Relaxed structures: Al

One point defect at a time was put into pure Al: Al vacancy (site 1 of 2); Al vacancy (site 2 of 2). The perfect cell has 48 atoms. Its lattice was held, and the atoms relaxed.

A neutral Al vacancy (site 1 of 2) in Al (P63/mmc), 48-atom cell, relaxed in PBEsol (VASP):
{"group": "P-31m", "cell": {"a": 9.817, "c": 9.342}, "sites": [["Al", "1b", 0, 0, 0.5], ["Al", "2c", "1/3", "2/3", 0], ["Al", "2d", "1/3", "2/3", 0.5], ["Al", "3f", 0, 0.5, 0], ["Al", "3g", 0, 0.5, 0.5], ["Al", "6i", 0.1634, 0.3269, 0], ["Al", "6j", 0.1658, 0.3316, 0.5], ["Al", "6k", 0, 0.1648, 0.7551], ["Al", "6k", 0, 0.3324, 0.2492], ["Al", "12l", 0.1664, 0.4998, 0.7505]]}

A neutral Al vacancy (site 2 of 2) in Al (P63/mmc), 48-atom cell, relaxed in PBEsol (VASP):
{"group": "P-62m", "cell": {"a": 9.817, "c": 9.342}, "sites": [["Al", "2c", "1/3", "2/3", 0], ["Al", "3f", 0, 0.5007, 0], ["Al", "3g", 0, 0.3311, 0.5], ["Al", "3g", 0, 0.8336, 0.5], ["Al", "6i", 0, 0.1634, 0.2446], ["Al", "6i", 0, 0.668, 0.2487], ["Al", "6j", 0.1636, 0.3287, 0], ["Al", "6k", 0.1664, 0.6665, 0.5], ["Al", "12l", 0.1664, 0.4995, 0.2496]]}
